V4B2SnGe (P-6m2)

V4B2SnGe was built from Nb4B2SnGe (P-6m2) by replacing Nb by V.

Method
Structure relaxed by r2SCAN in our DFT code. Relaxed separately: the hybrid HSE06 (our DFT code) and PBEsol (our DFT code).

Computing times, on virtual CPUs of a shared AMD EPYC server
Method | k-points | One run
r2SCAN (our DFT code) | 12×12×3 | 52 s on 1 CPU
PBEsol (our DFT code) | 12×12×3 | 21 s on 1 CPU
r2SCAN-L (VASP) | 12×12×3 | not given
SCAN (GPAW) | 12×12×3 | not given
HSEsol (our DFT code) | 10×10×3 | 45 s on 4 CPUs
HSE06 (our DFT code) | 10×10×3 | 49 s on 4 CPUs
PBEsol+DMFT (w2dynamics) | 16×16×4 | not given
One run is the wall time to compute the 8-atom cell from scratch, at fixed geometry with those k-points, plus any analysis of its bands, orbitals and charges, which differs between methods. DMFT's k-points and times are for primitive cells, which can have fewer atoms, and one run covers its bands and all the iterations of its loop.

The resistivity is only the part that phonons cause in a perfect, ordered crystal, by the Boltzmann equation with harmonic phonons and no thermal expansion. In tests, half of 74 compounds measured 1.1 to 2 times r2SCAN's value, or 1.2 to 2.1 times PBEsol's, in part from their defects. A quarter measured more, carbides often several times as much, and a few about a third less than was computed. The mean over directions is the inverse of the mean conductivity, and is near a polycrystal's value. HSE06 tends to make a metal's bands too wide and its moments too large, so a GGA is often nearer to measurement.

Structure
data_V4B2SnGe
_symmetry_space_group_name_H-M 'P-6m2'
_symmetry_Int_Tables_number 187
_cell_length_a 3.098
_cell_length_b 3.098
_cell_length_c 12.561
_cell_angle_alpha 90
_cell_angle_beta 90
_cell_angle_gamma 120
loop_
_atom_site_label
_atom_site_fract_x
_atom_site_fract_y
_atom_site_fract_z
B1 0.3333 0.6667 0.2618
Ge1 0 0 0.5
V1 0.6667 0.3333 0.3509
V2 0 0 0.1743
Sn1 0.6667 0.3333 0

Stability
At 0 K, r2SCAN finds no imaginary vibration in a supercell of 400 atoms.

Properties
Property | Method and value
Formation energy (eV/atom) | r2SCAN gives −0.342, HSE06 gives −0.394, PBEsol gives −0.368
Volume per atom (Å³) | r2SCAN gives 13.05, HSE06 gives 12.83, PBEsol gives 12.81
Resistivity from phonons at 300 K (mean over directions), in μΩ cm | r2SCAN gives 31.6, PBEsol gives 28.7
Bulk modulus (GPa) | PBEsol gives 171

It has no band gap in r2SCAN, and the states at the Fermi level are mainly V d. It has none in HSEsol or HSE06 either. Dynamical mean-field theory (PBEsol+DMFT in w2dynamics; U = 4.9 eV and J = 0.64 eV on V d) describes the paramagnet at 600 K. Such results depend on U and J. The paramagnet is a Fermi liquid. It has a mass enhancement of 1.2 and no large unscreened d moment.